Relaxed structures: Cs2Mg2Br3I3

One point defect at a time was put into Cs2Mg2Br3I3: Mg vacancy; Cs vacancy (site 1 of 2); Cs vacancy (site 2 of 2). The perfect cell has 30 atoms. Its lattice was held, and the atoms relaxed.

Cs2Mg2Br3I3 (P-6m2), relaxed in PBE+D3 (SIESTA):
{"group": "P-6m2", "cell": {"a": 7.929, "c": 6.768}, "sites": [["Br", "3j", 0.1583, 0.3167, 0], ["Cs", "1d", "1/3", "2/3", 0.5], ["Cs", "1e", "2/3", "1/3", 0], ["I", "3k", 0.3368, 0.1684, 0.5], ["Mg", "2g", 0, 0, 0.2382]]}

A neutral Mg vacancy in Cs2Mg2Br3I3 (P-6m2), 30-atom cell, spin-polarized, relaxed in PBEsol (VASP):
{"group": "R3", "cell": {"a": 13.751, "c": 20.169}, "sites": [["Br", "9b", 0.0077, 0.1582, 0.3335], ["Br", "9b", 0.1554, 0.0022, 0.665], ["Br", "9b", 0.1637, 0.4948, 0.6569], ["Cs", "9b", 0.0002, 0.3363, 0.1771], ["Cs", "9b", 0.0005, 0.6841, 0.9993], ["I", "9b", 0.0071, 0.8362, 0.8312], ["I", "9b", 0.1649, 0.1557, 0.1632], ["I", "9b", 0.1664, 0.6709, 0.1661], ["Mg", "3a", 0, 0, 0.2563], ["Mg", "3a", 0, 0, 0.412], ["Mg", "3a", 0, 0, 0.5875], ["Mg", "3a", 0, 0, 0.7439], ["Mg", "3a", 0, 0, 0.9436]]}

A neutral Mg vacancy in Cs2Mg2Br3I3 (P-6m2), 30-atom cell, spin-polarized, relaxed in PBE+D3 (SIESTA):
{"group": "R3", "cell": {"a": 13.733, "c": 20.305}, "sites": [["Br", "9b", 0.0052, 0.1603, 0.3329], ["Br", "9b", 0.1578, 0.4896, 0.6605], ["Br", "9b", 0.1595, 0.0039, 0.6669], ["Cs", "9b", 0.0007, 0.6729, 0.9989], ["Cs", "9b", 0.0019, 0.3335, 0.5], ["I", "9b", 0.0063, 0.8355, 0.8347], ["I", "9b", 0.1651, 0.1584, 0.1615], ["I", "9b", 0.1653, 0.6701, 0.1666], ["Mg", "3a", 0, 0, 0.2547], ["Mg", "3a", 0, 0, 0.4114], ["Mg", "3a", 0, 0, 0.589], ["Mg", "3a", 0, 0, 0.7465], ["Mg", "3a", 0, 0, 0.9523]]}

A neutral Cs vacancy (site 1 of 2) in Cs2Mg2Br3I3 (P-6m2), 30-atom cell, spin-polarized, relaxed in PBEsol (VASP):
{"group": "R32", "cell": {"a": 13.751, "c": 20.169}, "sites": [["Br", "9d", 0, 0.4946, 0], ["Br", "18f", 0.0109, 0.4903, 0.3332], ["Cs", "6c", 0, 0, 0.3314], ["Cs", "9e", 0, 0.6634, 0.5], ["I", "9e", 0, 0.1643, 0.5], ["I", "18f", 0.0029, 0.1689, 0.1648], ["Mg", "18f", 0.0012, 0.3377, 0.9221]]}

A neutral Cs vacancy (site 1 of 2) in Cs2Mg2Br3I3 (P-6m2), 30-atom cell, spin-polarized, relaxed in PBE+D3 (SIESTA):
{"group": "R32", "cell": {"a": 13.733, "c": 20.305}, "sites": [["Br", "9d", 0, 0.4973, 0], ["Br", "18f", 0.0083, 0.4933, 0.3329], ["Cs", "6c", 0, 0, 0.332], ["Cs", "9e", 0, 0.6644, 0.5], ["I", "9e", 0, 0.1641, 0.5], ["I", "18f", 0.002, 0.1665, 0.1639], ["Mg", "18f", 0.002, 0.3305, 0.2556]]}

A neutral Cs vacancy (site 2 of 2) in Cs2Mg2Br3I3 (P-6m2), 30-atom cell, spin-polarized, relaxed in PBEsol (VASP):
{"group": "R32", "cell": {"a": 13.751, "c": 20.169}, "sites": [["Br", "9d", 0, 0.8221, 0], ["Br", "18f", 0.0005, 0.8205, 0.6688], ["Cs", "6c", 0, 0, 0.1683], ["Cs", "9d", 0, 0.3385, 0], ["I", "9e", 0, 0.4992, 0.5], ["I", "18f", 0, 0.4994, 0.8327], ["Mg", "18f", 0.0005, 0.669, 0.5883]]}

A neutral Cs vacancy (site 2 of 2) in Cs2Mg2Br3I3 (P-6m2), 30-atom cell, spin-polarized, relaxed in PBE+D3 (SIESTA):
{"group": "R32", "cell": {"a": 13.733, "c": 20.305}, "sites": [["Br", "9e", 0, 0.8263, 0.5], ["Br", "18f", 0.0006, 0.8242, 0.1689], ["Cs", "6c", 0, 0, 0.3336], ["Cs", "9e", 0, 0.3357, 0.5], ["I", "9d", 0, 0.4978, 0], ["I", "18f", 0.0039, 0.5006, 0.6675], ["Mg", "18f", 0.0001, 0.668, 0.9115]]}
